Relaxed structures: Al3B2P2As3

In Al3B2P2As3, one P atom in 6 (next to 1 B) was replaced by C, O or Si. All runs used one cell of 30 atoms, in which the atoms and the lattice relaxed.

C substituting for P (next to 1 B) in Al3B2P2As3 (R3m), 1 in 6, relaxed in PBE (VASP):
30
Lattice="0.4361 -3.1467 -5.5014 0.8721 -6.2933 0 -15.5667 -0.0194 0" pbc="T T T"
Al -5.15 -8.195 -5.497
As -2.668 -7.849 -5.495
B -2.287 -5.664 -5.499
As -0.22 -5.382 -5.492
P -6.19 -7.265 -3.654
Al -14.538 -6.299 -3.651
As -12.098 -5.957 -3.657
Al -5.586 -5.048 -3.672
As -3.104 -4.703 -3.674
B -11.763 -3.768 -3.668
P -9.83 -3.5 -3.668
B -2.723 -2.517 -3.67
As -0.656 -2.235 -3.677
Al -8.574 -7.462 -3.426
B -11.018 -6.87 -1.834
C -9.461 -6.656 -1.834
B -2.3 -5.661 -1.834
As -0.232 -5.367 -1.834
Al -8.954 -4.728 -1.834
P -6.624 -4.139 -1.834
Al -14.976 -3.132 -1.834
As -12.536 -2.795 -1.834
Al -6.016 -1.908 -1.834
As -3.531 -1.566 -1.834
Al -9.446 -1.169 -0.241
Al -14.538 -6.299 -0.017
As -12.098 -5.957 -0.011
B -11.763 -3.768 0
P -9.83 -3.5 0.001
P -7.062 -0.972 -0.014

O substituting for P (next to 1 B) in Al3B2P2As3 (R3m), 1 in 6, spin-polarized, relaxed in PBE (VASP):
30
Lattice="0.4356 -3.1492 -5.5078 0.8711 -6.2985 0 -15.4821 -0.0101 0" pbc="T T T"
Al -5.091 -8.191 -5.499
As -2.622 -7.849 -5.501
B -2.25 -5.665 -5.502
As -0.178 -5.384 -5.491
P -6.148 -7.261 -3.65
Al -5.526 -5.041 -3.68
As -3.058 -4.7 -3.678
B -11.72 -3.768 -3.67
P -9.795 -3.5 -3.669
B -2.685 -2.515 -3.677
As -0.614 -2.235 -3.689
Al -14.494 -6.307 -3.643
As -12.033 -5.965 -3.648
Al -8.495 -7.48 -3.47
B -11.099 -6.894 -1.836
O -9.476 -6.67 -1.836
B -2.264 -5.657 -1.836
As -0.193 -5.356 -1.836
Al -8.877 -4.68 -1.836
P -6.576 -4.141 -1.836
Al -14.936 -3.116 -1.836
As -12.475 -2.778 -1.836
Al -5.95 -1.903 -1.836
As -3.478 -1.559 -1.836
Al -9.366 -1.181 -0.202
Al -14.494 -6.307 -0.029
As -12.033 -5.965 -0.023
B -11.72 -3.768 -0.001
P -9.795 -3.5 -0.003
P -7.02 -0.963 -0.021

Si substituting for P (next to 1 B) in Al3B2P2As3 (R3m), 1 in 6, spin-polarized, relaxed in PBE (VASP):
30
Lattice="0.4422 -3.1899 -5.5778 0.8844 -6.3798 0 -15.8022 -0.0217 0" pbc="T T T"
Al -14.41 -9.574 -5.562
As -11.953 -9.237 -5.569
Al -8.954 -4.495 -5.572
P -6.601 -4.172 -5.565
Al -8.512 -7.685 -3.725
P -6.159 -7.362 -3.731
Al -14.853 -6.385 -3.735
As -12.395 -6.047 -3.727
Al -5.579 -5.112 -3.711
As -3.104 -4.767 -3.715
B -11.991 -3.828 -3.719
P -10.039 -3.558 -3.719
B -2.748 -2.546 -3.715
As -0.681 -2.256 -3.709
B -11.632 -7.03 -1.859
Si -9.655 -6.756 -1.859
B -2.297 -5.742 -1.859
As -0.229 -5.462 -1.859
Al -8.956 -4.485 -1.859
P -6.604 -4.154 -1.859
Al -15.292 -3.218 -1.859
As -12.836 -2.871 -1.859
Al -6.029 -1.91 -1.859
As -3.556 -1.572 -1.859
Al -5.579 -5.112 -0.008
As -3.104 -4.767 -0.004
B -11.991 -3.828 0
P -10.039 -3.558 0
B -2.748 -2.546 -0.004
As -0.681 -2.256 -0.01
